Relaxed structures: Sc3As2S

Films of Sc3As2S with (010) faces were cut to different thicknesses. Each has the bulk's composition, and bare surfaces. The in-plane lattice was held at the bulk's, and all atoms relaxed.

The (010) surface of Sc3As2S (Immm), 5.3 Å film, relaxed in r2SCAN:
12
Lattice="11.4353 0 0 0 3.8115 0 0 0 15.6663" pbc="T T F"
As 3.785 0 6.281
As 7.65 0 6.281
S 0 0 6.472
Sc 5.718 1.906 6.597
Sc 1.915 1.906 6.698
Sc 9.52 1.906 6.698
Sc 3.803 0 8.968
Sc 7.633 0 8.968
Sc 0 0 9.069
S 5.718 1.906 9.194
As 1.933 1.906 9.385
As 9.503 1.906 9.385

The (010) surface of Sc3As2S (Immm), 5.3 Å film, relaxed in PBEsol:
12
Lattice="11.2983 0 0 0 3.7654 0 0 0 15.6663" pbc="T T F"
As 3.737 0 6.279
As 7.561 0 6.279
S 0 0 6.487
Sc 5.649 1.883 6.605
Sc 1.877 1.883 6.715
Sc 9.421 1.883 6.715
Sc 3.772 0 8.952
Sc 7.526 0 8.952
Sc 0 0 9.061
S 5.649 1.883 9.18
As 1.912 1.883 9.387
As 9.386 1.883 9.387

The (010) surface of Sc3As2S (Immm), 8.0 Å film, relaxed in r2SCAN:
18
Lattice="11.4353 0 0 0 3.8115 0 0 0 18.3327" pbc="T T F"
As 3.798 0 6.336
As 7.637 0 6.336
S 0 0 6.426
Sc 1.926 1.906 6.595
Sc 5.718 1.906 6.62
Sc 9.509 1.906 6.595
Sc 0 0 9.166
Sc 3.834 0 9.166
Sc 7.602 0 9.166
As 1.914 1.906 9.166
S 5.718 1.906 9.166
As 9.521 1.906 9.166
Sc 1.926 1.906 11.738
Sc 5.718 1.906 11.713
Sc 9.509 1.906 11.738
S 0 0 11.907
As 3.798 0 11.996
As 7.637 0 11.996

The (010) surface of Sc3As2S (Immm), 8.0 Å film, relaxed in PBEsol:
18
Lattice="11.2983 0 0 0 3.7654 0 0 0 18.3327" pbc="T T F"
As 3.75 0 6.36
As 7.548 0 6.36
S 0 0 6.454
Sc 1.883 1.883 6.616
Sc 9.415 1.883 6.616
Sc 5.649 1.883 6.652
Sc 0 0 9.166
Sc 3.801 0 9.166
Sc 7.497 0 9.166
As 1.895 1.883 9.166
S 5.649 1.883 9.166
As 9.403 1.883 9.166
Sc 1.883 1.883 11.717
Sc 5.649 1.883 11.681
Sc 9.415 1.883 11.717
S 0 0 11.879
As 3.75 0 11.973
As 7.548 0 11.973
